Relaxed structures: PuGe3

In PuGe3, every Ge atom was replaced by Al, Si or Sn. Each began in the structure of PuGe3, and the atoms and the lattice relaxed within its symmetry.

PuGe3 (Pm-3m), spin-polarized, not the ground state, relaxed in HISS (our DFT code):
{"group": "Pm-3m", "cell": {"a": 4.253}, "sites": [["Ge", "3c", 0, 0.5, 0.5], ["Pu", "1a", 0, 0, 0]]}

PuAl3 (Pm-3m), spin-polarized, not the ground state, relaxed in HISS (our DFT code):
{"group": "Pm-3m", "cell": {"a": 4.242}, "sites": [["Al", "3c", 0, 0.5, 0.5], ["Pu", "1a", 0, 0, 0]]}

PuSi3 (Pm-3m), spin-polarized, not the ground state, relaxed in LDA (our DFT code):
{"group": "Pm-3m", "cell": {"a": 3.955}, "sites": [["Pu", "1a", 0, 0, 0], ["Si", "3c", 0, 0.5, 0.5]]}

PuSi3 (Pm-3m), spin-polarized, not the ground state, relaxed in r2SCAN (VASP):
{"group": "Pm-3m", "cell": {"a": 4.029}, "sites": [["Pu", "1a", 0, 0, 0], ["Si", "3c", 0, 0.5, 0.5]]}

PuSi3 (Pm-3m), spin-polarized, not the ground state, relaxed in HSE06 (our DFT code):
{"group": "Pm-3m", "cell": {"a": 4.054}, "sites": [["Pu", "1a", 0, 0, 0], ["Si", "3c", 0, 0.5, 0.5]]}

PuSi3 (Pm-3m), spin-polarized, not the ground state, relaxed in HISS (our DFT code):
{"group": "Pm-3m", "cell": {"a": 4.056}, "sites": [["Pu", "1a", 0, 0, 0], ["Si", "3c", 0, 0.5, 0.5]]}

PuSn3 (Pm-3m), spin-polarized, not the ground state, relaxed in HISS (our DFT code):
{"group": "Pm-3m", "cell": {"a": 4.65}, "sites": [["Pu", "1a", 0, 0, 0], ["Sn", "3c", 0, 0.5, 0.5]]}
